Relaxed structures from a DFT study of interstitial Ru in PbTiO3 (P4mm)

They can include metastable forms and reference structures, such as a clean host or a free molecule. Learned potentials proposed many of the starting structures, and made any amorphous part.

A periodic cell (O69Pb23RuTi23, charge +5, atomic moments summing to 0.9 μB), relaxed in r2SCAN:
116
Lattice="-11.5269 3.8423 0 0 -11.5269 4.4826 -3.8423 7.6846 8.9651" pbc="T T T"
O -9.532 3.854 1.185
O -7.583 2.137 1.495
O -3.866 -1.897 1.637
O -1.978 0.046 1.623
O -11.553 1.983 1.614
O -9.553 0.011 1.658
O -5.817 0.023 1.675
Ti -9.718 1.851 1.663
O -3.914 2.043 1.711
Ti -9.595 -1.932 2.095
Ti -5.778 -1.929 2.092
Ti -1.969 -1.912 2.071
Ti -1.956 1.947 2.105
Ti -5.732 1.852 2.241
Ru -8.043 3.854 2.472
O -9.274 2.431 3.389
O -9.265 5.268 3.399
O -5.704 -5.859 3.782
O -1.925 -5.768 3.831
O -1.946 -1.952 3.829
O -9.583 -1.95 3.854
O -5.803 -1.927 3.86
O -1.923 1.941 3.856
O -9.601 -5.638 3.971
O -5.755 1.744 4.007
Pb -11.602 -3.698 4.437
Pb -3.768 -7.673 4.455
Pb -3.83 -3.848 4.533
Pb -7.6 -3.715 4.451
Pb -3.804 -0.052 4.543
Pb -7.659 -0.003 4.55
Pb -11.451 3.823 4.477
Pb -11.573 -0.011 4.559
Pb -3.803 3.833 4.564
Pb -7.569 3.804 5.014
O -7.575 -5.964 5.979
O -1.901 -7.675 6.095
O -11.546 -5.772 6.108
O -5.814 -3.862 6.148
O -1.915 -3.874 6.105
O -3.839 -1.968 6.148
O -11.511 -1.915 6.104
O -7.672 -1.905 6.139
O -11.494 1.929 6.103
O -13.433 3.816 6.129
O -9.545 3.822 6.14
O -11.477 5.717 6.085
O -13.413 7.664 6.118
O -3.879 -5.846 6.191
Ti -9.701 -5.663 6.158
O -9.545 -3.829 6.154
O -9.596 0.031 6.157
O -5.755 -0.038 6.199
O -7.679 1.922 6.203
O -3.807 1.909 6.168
O -5.72 3.829 6.201
O -7.673 5.73 6.157
Ti -1.907 -5.781 6.601
Ti -9.586 -1.887 6.596
Ti -5.745 -1.945 6.627
Ti -1.919 -1.924 6.581
Ti -5.676 1.823 6.607
Ti -13.41 5.723 6.566
Ti -9.629 5.78 6.636
Ti -5.704 5.836 6.6
O -6.039 -7.677 6.717
Ti -5.696 -5.688 6.71
Ti -9.65 1.884 6.689
O -13.431 1.9 8.338
O -13.39 5.765 8.326
O -13.412 -1.965 8.358
O -5.739 -1.987 8.387
O -9.62 -1.912 8.352
O -9.667 1.898 8.442
O -5.68 1.892 8.371
O -9.649 5.807 8.393
O -5.751 5.831 8.363
O -13.433 9.477 8.442
O -5.708 -5.574 8.474
Pb -3.945 3.713 8.911
Pb -11.475 7.587 8.947
Pb -7.646 -3.863 8.979
Pb -11.571 -3.804 9.023
Pb -11.557 -0.008 9.04
Pb -7.66 -0.01 8.982
Pb -3.805 -0.031 9.026
Pb -11.564 3.812 9.042
Pb -7.689 3.869 9.03
Pb -7.743 7.726 9.019
Pb -3.791 -3.817 9.07
O -7.657 -1.927 10.537
O -9.578 -3.894 10.591
O -11.532 -1.949 10.648
O -9.622 -0.014 10.576
O -5.748 0.011 10.611
O -7.656 1.922 10.555
O -3.823 1.946 10.601
O -13.449 3.837 10.628
O -9.596 3.85 10.617
O -5.765 3.861 10.569
O -11.529 5.754 10.604
O -3.807 -5.784 10.683
O -5.751 -3.828 10.674
O -3.824 -1.924 10.672
O -11.549 1.902 10.696
O -13.416 -0.013 10.806
Ti -9.553 -1.946 10.967
Ti -5.768 -1.883 11.039
Ti -9.561 1.931 10.984
Ti -5.753 1.935 11.017
Ti -13.443 -1.963 11.144
Ti -13.459 1.953 11.155
O -9.541 -1.856 12.726
O -5.829 -1.876 12.814
Pb -11.375 0.018 12.849
Pb -4.076 -3.8 13.354

A periodic cell (O36Pb12RuTi12, charge +2), relaxed in r2SCAN:
61
Lattice="7.6846 -3.8423 4.4826 3.8423 7.6846 -4.4826 -3.8423 7.6846 4.4826" pbc="T T T"
Pb 3.912 7.619 -4.409
O 3.879 5.754 -2.785
Ti 5.757 5.755 -2.225
O 1.993 9.608 -0.704
O 1.96 5.757 -0.618
O 1.977 1.867 -0.545
O 5.668 5.818 -0.475
Pb 0.072 3.841 0.021
Pb 3.848 3.794 0.107
Pb 0.017 7.673 0.081
Pb 3.838 7.662 0.085
Pb 7.668 7.665 0.056
Pb -0.001 11.463 0.079
Pb 7.687 3.76 0.24
O 7.715 5.674 1.538
O 7.724 1.926 1.594
O 5.843 3.798 1.598
O 9.596 3.789 1.559
O 1.93 -0.034 1.735
O 0.037 1.895 1.721
O 1.899 3.804 1.746
O 0.022 5.681 1.727
O 3.857 5.704 1.741
O 1.907 7.638 1.715
O 5.834 7.637 1.681
O 0.014 9.543 1.697
O 5.844 -0.028 1.757
O 3.875 1.896 1.765
O 3.854 9.431 1.899
O 1.834 11.485 1.882
Ti 9.634 5.708 1.993
Ti 5.774 1.86 2.145
Ti 9.68 1.851 2.104
Ti 5.76 5.752 2.087
Ru 3.89 11.485 2.064
Ti 1.963 1.862 2.159
Ti 1.951 5.754 2.16
Ti 5.819 9.529 2.219
Ti 1.89 9.525 2.26
Pb -0.151 3.808 3.715
O 5.851 5.713 3.846
O 1.878 1.924 3.925
O 5.847 1.931 3.909
O -1.838 5.664 3.857
O 1.869 5.679 3.924
O 5.922 -1.872 4.036
O 5.913 9.437 3.97
O 1.822 9.468 4.011
Pb 3.834 3.844 4.567
Pb 0.04 7.625 4.609
Pb 3.876 7.626 4.591
O 3.879 1.859 6.139
O 5.852 -0.032 6.22
O 5.789 3.817 6.16
O 3.892 5.738 6.185
O 5.789 7.64 6.199
O 2.096 3.808 6.393
O 0.043 5.848 6.406
Ti 5.751 1.942 6.559
Ti 5.804 5.722 6.658
Ti 2.009 5.759 6.762

A periodic cell (O36Pb12RuTi12, charge +4, atomic moments summing to 3.8 μB), relaxed in r2SCAN:
61
Lattice="7.6846 -3.8423 4.4826 3.8423 7.6846 -4.4826 -3.8423 7.6846 4.4826" pbc="T T T"
O 3.896 5.78 -2.833
Ti 5.774 5.681 -2.325
O 1.985 1.906 -0.678
O 1.965 5.792 -0.668
O 5.715 5.601 -0.552
O 1.944 9.419 -0.62
Pb 0.031 11.534 0.021
Pb 3.704 11.533 0.014
Pb 7.086 3.761 0.127
Pb 3.736 7.513 0.061
Pb 7.771 7.499 0.074
Pb 0.058 7.601 0.093
Pb 0.06 3.772 0.158
Pb 3.653 3.804 0.172
O 9.635 3.794 1.311
O 3.834 9.547 1.645
O 0.012 9.579 1.605
O 1.928 11.485 1.633
O 5.756 0.032 1.676
O 0.08 1.798 1.746
O 7.651 1.941 1.716
O 7.663 5.634 1.718
O 0.033 5.688 1.729
O 5.767 7.561 1.676
O 2.039 -0.031 1.829
O 3.825 1.888 1.824
O 5.659 3.789 1.838
O 3.796 5.721 1.815
O 1.894 7.618 1.758
Ti 5.753 9.395 1.767
O 1.9 3.793 1.865
Ti 9.63 1.884 2.058
Ti 9.627 5.684 2.112
Ti 1.905 9.558 2.071
Ti 5.744 5.71 2.245
Ti 5.76 1.875 2.291
Ti 1.911 5.735 2.311
Ti 1.946 1.91 2.368
O 5.802 -1.964 3.727
O 5.78 9.556 3.718
O -1.903 5.733 3.846
Ru 5.796 11.47 3.801
O 1.845 9.631 3.86
O 5.803 1.818 4.044
O 5.764 5.762 3.999
O 1.897 5.758 4.108
O 1.927 1.887 4.155
Pb 3.917 7.747 4.507
Pb 0.1 7.811 4.537
Pb 3.963 3.805 4.553
Pb -3.187 7.706 4.581
O 3.864 1.802 6.102
O 0.018 5.692 6.131
O 3.86 5.783 6.073
O 5.788 7.714 6.095
O 5.8 -0.127 6.178
O 5.746 3.804 6.18
O 1.982 3.797 6.338
Ti 1.933 5.868 6.293
Ti 5.779 1.87 6.538
Ti 5.796 5.756 6.488

A periodic cell (O36Pb12RuTi12, charge +5, atomic moments summing to 0.9 μB), relaxed in r2SCAN:
61
Lattice="7.6846 -3.8423 4.4826 3.8423 7.6846 -4.4826 -3.8423 7.6846 4.4826" pbc="T T T"
O 3.953 5.919 -2.971
Ti 5.832 5.664 -2.26
O 5.529 7.656 -2.304
Ru 3.545 7.545 -2.001
O 2.334 6.255 -1.061
O 1.919 1.87 -0.667
O 1.953 9.508 -0.699
O 5.721 5.544 -0.494
Pb 7.497 3.866 0.003
Pb 0.11 7.662 0.023
Pb 0.114 11.406 -0.03
Pb 3.791 3.855 0.118
Pb 7.615 7.772 0.076
Pb 3.867 11.495 0.143
Pb 3.917 7.714 0.602
O 9.675 3.943 1.363
O 5.776 0.017 1.639
O 0.041 9.544 1.626
Ti 9.501 1.821 1.657
O 7.673 1.926 1.717
O 5.692 3.799 1.743
O 7.649 5.733 1.688
O 0.065 5.805 1.652
O 1.883 11.499 1.7
O 0.01 1.719 1.79
O 3.753 1.818 1.815
O 1.848 3.829 1.827
O 3.809 5.764 1.788
O 1.985 7.675 1.781
O 5.757 7.666 1.823
O 3.852 9.605 1.831
Ti 9.507 5.865 2.007
Ti 5.704 1.892 2.163
Ti 5.769 5.669 2.22
Ti 1.859 9.612 2.224
Ti 1.941 1.99 2.343
Ti 1.864 5.71 2.283
Ti 5.82 9.65 2.268
O 5.894 -1.742 3.912
O 5.77 1.827 3.926
O -1.814 5.786 3.88
O 5.829 5.699 3.975
O 1.837 5.762 4.047
O 1.785 9.663 3.981
O 1.951 2.028 4.112
O 5.812 9.578 4.067
Pb 7.63 0.027 4.461
Pb 3.725 7.556 4.501
Pb 3.868 3.817 4.606
Pb -0.019 7.702 4.565
O 5.855 0.004 6.142
O 5.854 7.686 6.15
O 5.735 3.822 6.192
O 3.855 5.776 6.167
O 3.853 1.886 6.303
O -0.029 5.822 6.3
O 1.943 3.853 6.395
Ti 5.815 5.746 6.527
Ti 5.847 1.933 6.608
Ti 1.918 5.826 6.633
Pb 3.946 3.963 8.41

A periodic cell (O36Pb12RuTi12, charge +6, net moment 2 μB), relaxed in HSE06:
61
Lattice="7.6846 -3.8423 4.4826 3.8423 7.6846 -4.4826 -3.8423 7.6846 4.4826" pbc="T T T"
O 3.822 5.727 -2.764
O 6.198 6.254 -1.119
O 1.901 5.67 -0.556
O 1.921 9.597 -0.585
O 1.953 2.086 -0.459
O 9.506 5.471 -0.454
Pb 11.267 3.791 0.014
Pb 3.843 3.899 -0.013
Pb 3.929 7.675 -0.035
Pb 7.598 3.838 0.113
Pb -0.031 7.725 0.139
Pb 7.676 7.705 0.688
O 1.999 0.011 1.287
O 3.969 1.636 1.508
O 3.886 9.55 1.515
O 3.881 5.817 1.553
O 1.882 7.685 1.605
O 2.052 11.544 1.588
Ti 1.8 13.358 1.638
O -0.031 1.899 1.716
Ti 1.796 2.016 1.674
O 2.02 3.829 1.666
O 5.772 7.689 1.737
O -0.052 9.638 1.739
O 9.516 3.781 1.766
O 5.643 3.856 1.796
O -0.055 5.765 1.762
O 7.605 5.774 1.77
O 7.543 1.808 1.872
Ti 1.978 5.795 2.033
Ti 1.975 9.584 1.998
Ti 9.507 1.88 2.21
Ti 9.577 5.662 2.186
Ti -1.91 5.85 2.247
Ti 5.641 9.639 2.227
Ti 5.647 5.732 2.25
Ti 5.754 2.05 2.352
Ru 3.482 -0.008 2.558
O 5.415 0 2.57
O 2.336 1.419 3.387
O 1.998 5.848 3.746
O 1.997 9.543 3.711
Pb 0.155 7.734 3.938
O -1.882 5.682 4.004
O 5.576 5.782 3.98
O 5.548 9.645 3.957
O 5.695 2.157 4.093
Pb 0.044 3.802 4.44
Pb 7.495 0.159 4.534
Pb 7.52 7.536 4.571
Pb 3.836 7.685 4.582
Pb 3.826 3.861 4.65
O 0.129 6.064 5.964
O 5.711 -0.004 6.213
O 1.818 3.837 6.216
O 5.715 7.684 6.181
O 3.781 1.917 6.284
O 5.682 3.894 6.418
O 3.738 5.861 6.363
Ti 5.702 5.835 6.748
Ti 1.923 5.66 6.785

A periodic cell (O36Pb12RuTi12, charge +5, net moment 1 μB), relaxed in HSE06:
61
Lattice="7.6846 -3.8423 4.4826 3.8423 7.6846 -4.4826 -3.8423 7.6846 4.4826" pbc="T T T"
O 3.808 5.735 -2.783
O 6.108 6.236 -1.084
O 1.895 5.673 -0.562
O 1.924 9.595 -0.575
O 1.951 2.088 -0.49
Pb 11.276 3.806 0.014
Pb 3.843 3.881 0.018
Pb 3.948 7.679 -0.029
Pb 7.596 3.843 0.136
Pb -0.033 7.717 0.139
Pb 7.711 7.706 0.616
O 1.989 0.012 1.264
O 3.935 1.687 1.535
O 3.885 9.555 1.532
O 3.881 5.814 1.564
O 1.877 7.687 1.618
O 2.033 11.546 1.591
O -0.038 1.89 1.702
Ti 1.806 2.001 1.731
O 2.001 3.832 1.661
O 5.787 7.688 1.737
O -0.044 9.638 1.728
Ti 1.797 13.377 1.69
O 9.515 3.786 1.757
O 5.658 3.855 1.796
O -0.042 5.767 1.752
O 7.617 5.776 1.78
O 7.547 1.819 1.854
Ti 1.976 5.796 2.039
Ti 1.972 9.588 2.001
Ti 9.507 1.885 2.203
Ti 5.664 5.739 2.247
Ti 9.58 5.673 2.194
Ti -1.91 5.833 2.243
Ti 5.658 9.627 2.224
Ti 5.737 2.017 2.347
O 5.443 -0.003 2.399
Ru 3.458 -0.026 2.556
O 2.248 1.431 3.423
O 1.983 9.547 3.719
O 1.992 5.847 3.754
O 5.679 -2.178 4.032
O -1.872 5.686 3.987
O 5.59 5.787 3.976
Pb 0.148 7.742 3.96
O 5.562 9.634 3.953
O 5.705 2.122 4.088
Pb 0.043 3.827 4.476
Pb 7.522 0.138 4.551
Pb 7.542 7.557 4.573
Pb 3.831 7.687 4.592
Pb 3.826 3.855 4.665
O 0.118 6.006 5.988
O 5.723 -0.006 6.236
O 1.839 3.833 6.222
O 5.716 7.69 6.169
O 3.795 1.912 6.286
O 3.746 5.851 6.341
O 5.698 3.892 6.395
Ti 5.706 5.834 6.73
Ti 1.917 5.684 6.785

A periodic cell (O36Pb12RuTi12, charge +4, net moment 4 μB), relaxed in HSE06:
61
Lattice="7.6846 -3.8423 4.4826 3.8423 7.6846 -4.4826 -3.8423 7.6846 4.4826" pbc="T T T"
O 3.839 5.787 -2.624
Ru 3.845 7.686 -2.594
Ti 5.907 5.623 -2.298
O 1.899 1.898 -0.601
O 5.895 5.62 -0.579
O 1.802 5.64 -0.535
O 1.789 9.722 -0.543
Pb -0.004 3.843 0.101
Pb 7.654 3.821 0.087
Pb 3.887 3.86 0.113
Pb -0.013 7.684 0.124
Pb 7.671 7.708 0.09
Pb -0.024 11.52 0.065
Pb 3.873 11.504 0.081
Pb 3.829 7.654 0.33
O 5.745 7.666 1.641
O 3.837 9.588 1.619
O 5.774 0.025 1.669
O 3.855 1.903 1.729
O 7.676 1.924 1.72
O 5.75 3.829 1.724
O 0.008 5.769 1.734
O 3.838 5.775 1.674
O 7.67 5.752 1.712
O 1.943 7.683 1.67
O 0.003 9.598 1.716
O 1.927 11.519 1.688
O 1.921 3.852 1.765
O 1.898 0.002 1.857
O 0 1.898 1.872
O 9.628 3.842 1.866
Ti 1.892 9.609 2.13
Ti 5.748 9.586 2.081
Ti 9.463 1.787 2.233
Ti 5.773 1.922 2.19
Ti 2.068 2.057 2.236
Ti 5.766 5.723 2.163
Ti 1.893 5.771 2.172
Ti 9.456 5.892 2.226
O 5.793 -1.933 3.843
O 5.797 9.64 3.809
O 5.792 1.89 3.915
O -1.958 5.805 3.875
O 1.936 5.824 3.899
O 5.782 5.784 3.885
O 1.943 9.608 3.855
O 2.038 2.007 3.958
Pb 3.878 3.879 4.546
Pb 0.031 7.716 4.543
Pb 3.802 7.67 4.565
O 0.01 5.781 6.149
O 5.759 0.003 6.202
O 3.85 1.949 6.22
O 5.726 3.848 6.24
O 1.956 3.86 6.208
O 3.852 5.744 6.222
O 5.768 7.686 6.191
Ti 5.81 1.907 6.632
Ti 1.91 5.833 6.599
Ti 5.811 5.79 6.64
Pb 3.788 3.828 7.98

A periodic cell (O36Pb12RuTi12, charge +3, net moment 3 μB), relaxed in HSE06:
61
Lattice="7.6846 -3.8423 4.4826 3.8423 7.6846 -4.4826 -3.8423 7.6846 4.4826" pbc="T T T"
O 3.844 5.685 -2.621
Ru 3.848 7.687 -2.592
Ti 5.853 5.627 -2.279
O 1.884 1.894 -0.626
O 5.887 5.631 -0.563
O 1.821 5.643 -0.539
O 1.815 9.713 -0.537
Pb 0.001 3.801 0.122
Pb 7.664 3.823 0.116
Pb 3.868 3.862 0.128
Pb 0.003 7.68 0.124
Pb 7.672 7.69 0.099
Pb 3.853 11.505 0.091
Pb -0.021 11.57 0.094
Pb 3.837 7.65 0.294
O 5.765 7.667 1.649
O 3.84 9.575 1.635
O 5.771 0.023 1.665
O 3.844 1.909 1.724
O 7.686 1.921 1.713
O 5.759 3.831 1.723
O 7.689 5.746 1.712
O 0.009 5.758 1.732
O 3.848 5.782 1.692
O 1.939 7.682 1.672
O 0.006 9.607 1.713
O 1.955 11.509 1.695
O 1.949 3.863 1.76
O 1.905 0.006 1.855
O 0.006 2 1.875
O 9.63 3.841 1.864
Ti 1.896 9.604 2.139
Ti 5.747 9.585 2.069
Ti 9.507 1.791 2.232
Ti 5.769 1.922 2.186
Ti 2.018 2.051 2.249
Ti 5.777 5.731 2.166
Ti 1.899 5.774 2.179
Ti 9.505 5.887 2.235
O 5.801 -1.947 3.821
O 5.819 9.655 3.8
O 5.785 1.901 3.908
O -1.972 5.814 3.858
O 1.927 5.816 3.906
O 5.789 5.772 3.887
O 1.941 9.606 3.864
O 2.021 2.005 3.968
Pb 3.875 3.875 4.522
Pb -0.004 7.718 4.574
Pb 3.805 7.683 4.577
O -0.008 5.785 6.148
O 5.731 0.013 6.191
O 3.848 1.974 6.197
O 5.735 3.849 6.204
O 1.946 3.857 6.191
O 3.843 5.725 6.194
O 5.741 7.675 6.169
Ti 5.807 1.914 6.616
Ti 1.892 5.824 6.574
Ti 5.807 5.786 6.613
Pb 3.782 3.841 8.055

A periodic cell (O36Pb12RuTi12, charge +2), relaxed in HSE06:
61
Lattice="7.6846 -3.8423 4.4826 3.8423 7.6846 -4.4826 -3.8423 7.6846 4.4826" pbc="T T T"
Pb 3.818 7.674 -4.403
O 3.831 5.749 -2.859
Ti 5.763 5.707 -2.439
O 1.922 5.871 -0.65
Ru 5.773 7.686 -0.656
O 5.764 5.61 -0.647
O 1.92 9.458 -0.639
O 1.888 1.946 -0.55
Pb 0.106 3.861 0.11
Pb 3.868 3.889 0.103
Pb 7.667 3.871 0.058
Pb 3.361 7.673 0.147
Pb -0.052 11.508 0.083
Pb 3.869 11.472 0.118
O 5.781 7.681 1.45
O 5.739 0.005 1.64
O 0.003 1.921 1.643
O 3.836 1.945 1.644
O 7.692 1.926 1.641
O 9.627 3.831 1.602
O 5.77 3.865 1.646
O 7.739 5.772 1.611
O 1.92 -0.003 1.731
O 1.903 3.873 1.7
O -0.015 5.78 1.732
O 3.794 5.803 1.668
O 1.855 7.685 1.668
O -0.03 9.598 1.719
O 3.796 9.558 1.668
O 1.907 11.496 1.686
Ti 5.777 5.797 2.033
Ti 5.778 1.934 2.052
Ti 9.604 1.917 2.091
Ti 1.932 1.956 2.074
Ti 9.622 5.691 2.107
Ti 5.771 9.562 2.053
Ti 1.895 5.724 2.207
Ti -1.903 5.818 2.228
Ti 1.88 9.652 2.191
O 5.802 5.872 3.748
O 5.762 -1.821 3.826
O 5.76 1.855 3.803
O 5.795 9.466 3.769
O 1.935 2.076 3.867
O 1.92 5.738 3.926
O -1.938 5.777 3.946
O 1.9 9.634 3.911
Pb 4.358 0.036 4.569
Pb 3.836 3.82 4.612
Pb 7.545 3.861 4.622
Pb 0.045 7.686 4.595
Pb 3.881 7.67 4.573
O 5.809 0.003 6.142
O 3.898 1.893 6.133
O -0.003 5.735 6.128
O 1.931 3.82 6.169
O 5.745 3.857 6.232
O 3.847 5.769 6.169
O 5.754 7.687 6.178
Ti 1.932 5.768 6.561
Ti 5.752 5.786 6.69

A periodic cell (O36Pb12RuTi12, charge +1, net moment 1 μB), relaxed in HSE06:
61
Lattice="7.6846 -3.8423 4.4826 3.8423 7.6846 -4.4826 -3.8423 7.6846 4.4826" pbc="T T T"
O 3.836 5.625 -2.609
Ru 3.839 7.681 -2.508
Ti 5.78 5.738 -2.254
O 1.848 1.879 -0.652
O 1.826 5.666 -0.53
O 5.863 5.666 -0.538
O 1.826 9.686 -0.522
Pb 0.024 3.821 0.145
Pb 7.674 3.836 0.137
Pb 0.009 7.684 0.133
Pb 7.705 7.657 0.122
Pb -0.004 11.544 0.117
Pb 3.816 11.54 0.118
Pb 3.85 3.834 0.173
Pb 3.828 7.657 0.268
O 5.761 7.683 1.648
O 3.843 9.589 1.641
O 5.751 0.006 1.665
O 3.859 1.944 1.714
O 7.673 1.883 1.685
O 1.953 3.848 1.741
O 5.783 3.841 1.727
O 0.004 5.755 1.721
O 3.855 5.778 1.687
O 7.688 5.79 1.696
O 1.93 7.684 1.667
O -0.004 9.614 1.705
O 1.952 11.526 1.685
O 2.052 0.005 1.871
O 0.007 2.048 1.886
O 9.468 3.839 1.88
Ti 5.761 9.603 2.043
Ti 1.903 9.632 2.13
Ti 5.777 1.918 2.175
Ti 9.573 1.892 2.237
Ti 5.799 5.75 2.151
Ti 1.912 5.753 2.165
Ti 9.584 5.78 2.245
Ti 1.953 1.943 2.266
O 5.823 -1.986 3.81
O -2.005 5.833 3.831
O 5.85 9.688 3.78
O 5.803 1.895 3.9
O 1.919 5.793 3.889
O 5.807 5.784 3.875
O 1.931 9.622 3.852
O 1.999 1.98 3.984
Pb 3.863 3.866 4.529
Pb -0.013 7.717 4.617
Pb 3.828 7.709 4.595
O 3.852 1.952 6.138
O 1.943 3.852 6.131
O -0.001 5.746 6.147
O 3.835 5.744 6.134
O 5.734 0.002 6.186
O 5.74 3.848 6.156
O 5.726 7.683 6.157
Ti 5.786 1.896 6.581
Ti 1.89 5.792 6.559
Ti 5.777 5.799 6.581
Pb 3.815 3.829 8.229

A periodic cell (O36Pb12RuTi12), relaxed in HSE06:
61
Lattice="7.6846 -3.8423 4.4826 3.8423 7.6846 -4.4826 -3.8423 7.6846 4.4826" pbc="T T T"
O 3.84 5.616 -2.625
Ru 3.833 7.671 -2.561
Ti 5.762 5.755 -2.241
Ti 1.916 9.603 -2.235
O 1.873 1.903 -0.681
O 1.853 5.674 -0.53
O 5.838 5.689 -0.519
O 1.852 9.67 -0.515
Pb 0.03 3.828 0.145
Pb 7.673 3.845 0.146
Pb 0.014 7.685 0.139
Pb 7.707 7.655 0.134
Pb 0.012 11.548 0.117
Pb 3.814 11.545 0.134
Pb 3.838 3.83 0.197
Pb 3.826 7.663 0.235
O 5.743 0.007 1.645
O 3.852 1.945 1.723
O 7.676 1.879 1.681
O 1.937 3.839 1.744
O 5.793 3.838 1.732
O 0.002 5.736 1.697
O 7.694 5.779 1.7
O 1.89 7.686 1.735
O 5.786 7.684 1.705
O -0.002 9.634 1.689
O 3.84 9.615 1.714
O 1.946 11.535 1.698
O 2.049 0.002 1.843
O 3.851 5.749 1.755
O 0.002 2.043 1.86
O 9.461 3.836 1.867
Ti 5.761 9.605 2.066
Ti 5.779 1.916 2.164
Ti 9.595 1.907 2.232
Ti 1.914 5.758 2.182
Ti 5.795 5.76 2.169
Ti 1.91 9.633 2.154
Ti 1.927 1.923 2.269
O 5.812 -1.973 3.787
O -1.983 5.816 3.81
O 5.847 9.679 3.798
O 5.814 1.878 3.887
O 1.882 5.782 3.904
O 5.828 5.784 3.892
O 1.903 9.644 3.878
O 1.959 1.946 3.988
Pb 3.854 3.854 4.546
Pb -0.015 7.714 4.616
Pb 3.841 7.717 4.59
O 3.859 1.925 6.082
O 5.78 3.847 6.101
O 1.919 3.855 6.078
O 3.837 5.778 6.074
O 5.732 7.689 6.138
O 5.738 -0.009 6.178
O -0.008 5.752 6.151
Ti 1.892 5.784 6.538
Ti 5.781 1.895 6.562
Ti 5.78 5.802 6.55
Pb 3.838 3.857 8.291

A periodic cell (O36Pb12RuTi12, charge +2, net moment 2 μB), relaxed in HSE06:
61
Lattice="7.6846 -3.8423 4.4826 3.8423 7.6846 -4.4826 -3.8423 7.6846 4.4826" pbc="T T T"
O 3.835 5.623 -2.617
Ru 3.84 7.679 -2.503
Ti 5.795 5.696 -2.276
O 1.857 1.888 -0.644
O 5.869 5.65 -0.561
O 1.828 5.659 -0.545
O 1.829 9.691 -0.539
Pb 0.014 3.822 0.124
Pb 7.656 3.835 0.123
Pb 0.006 7.68 0.131
Pb 7.693 7.667 0.114
Pb -0.007 11.549 0.099
Pb 3.833 11.524 0.108
Pb 3.856 3.852 0.152
Pb 3.833 7.652 0.325
O 3.842 9.578 1.649
O 5.76 0.014 1.66
O 3.851 1.926 1.715
O 7.679 1.902 1.692
O 5.771 3.838 1.722
O 1.958 3.859 1.744
O 0.007 5.754 1.727
O 3.855 5.781 1.701
O 7.691 5.768 1.697
O 1.932 7.682 1.678
O 5.768 7.675 1.658
O 0.002 9.612 1.709
O 1.964 11.517 1.685
O 1.965 0.008 1.862
O 0.007 2.045 1.876
O 9.555 3.838 1.87
Ti 1.898 9.627 2.139
Ti 5.757 9.597 2.065
Ti 9.555 1.847 2.223
Ti 5.776 1.921 2.177
Ti 1.975 1.995 2.248
Ti 5.8 5.738 2.165
Ti 1.904 5.759 2.178
Ti 9.567 5.824 2.231
O 5.81 -1.965 3.813
O -1.998 5.824 3.844
O 5.842 9.673 3.797
O 5.796 1.899 3.901
O 1.917 5.8 3.903
O 5.809 5.771 3.888
O 1.933 9.622 3.863
O 2.006 1.993 3.966
Pb 3.866 3.864 4.521
Pb 0.002 7.719 4.597
Pb 3.819 7.699 4.592
O -0.009 5.768 6.142
O 5.724 0.009 6.183
O 3.848 1.972 6.168
O 5.736 3.847 6.184
O 1.941 3.852 6.167
O 3.835 5.721 6.167
O 5.722 7.676 6.153
Ti 5.796 1.899 6.598
Ti 1.882 5.806 6.564
Ti 5.791 5.797 6.591
Pb 3.812 3.847 8.127

A periodic cell (O36Pb12RuTi12, charge +4), relaxed in HSE06:
61
Lattice="7.6846 -3.8423 4.4826 3.8423 7.6846 -4.4826 -3.8423 7.6846 4.4826" pbc="T T T"
O 3.799 5.922 -2.856
O 2.248 7.714 -2.295
Ti 1.916 5.751 -2.233
Ru 4.269 7.699 -1.886
O 5.528 6.286 -1.032
O 1.933 2.078 -0.51
O 1.876 5.629 -0.503
O 1.869 9.797 -0.491
Pb 3.881 4.019 0.041
Pb 3.943 11.373 0.015
Pb 7.646 3.813 0.057
Pb 7.618 7.682 0.1
Pb -0.028 11.473 0.089
Pb -0.009 7.662 0.222
Pb 3.701 7.662 0.605
O 1.867 0.019 1.195
O 5.849 0.051 1.643
O -0.047 1.78 1.601
O 3.886 1.92 1.636
O 7.763 2.086 1.69
O 5.75 3.907 1.653
O 7.723 5.716 1.74
O 3.839 9.603 1.737
Ti 2.037 13.415 1.743
Ti 2.041 1.995 1.77
O 1.913 3.835 1.765
O -0.007 5.749 1.791
O 3.833 5.767 1.787
O 5.735 7.659 1.758
O 0.004 9.631 1.792
O 1.924 11.563 1.752
O 1.885 7.694 1.886
Ti 5.802 1.972 2.108
Ti 5.795 9.627 2.214
Ti -1.886 9.66 2.232
Ti 1.889 9.689 2.213
Ti -1.909 5.717 2.258
Ti 1.877 5.7 2.257
Ti 5.818 5.729 2.252
Ti 9.573 5.837 2.264
O 1.664 1.435 3.464
O 5.754 -1.963 3.768
O 5.823 1.953 3.83
O 1.976 9.722 3.936
O 5.742 9.749 3.925
O -1.914 5.607 3.992
O 1.933 5.721 3.976
O 5.83 5.697 3.973
Pb 0.2 7.722 4.439
Pb 7.582 0.104 4.532
Pb 3.956 3.851 4.675
Pb 3.92 7.696 4.65
O 1.946 3.799 6.141
O 0.035 5.807 6.079
O 5.799 -0.001 6.196
O 3.847 1.876 6.242
O 3.89 5.738 6.202
O 5.775 7.71 6.218
O 5.757 3.83 6.341
Ti 1.938 5.792 6.531
Pb 3.763 3.954 8.6
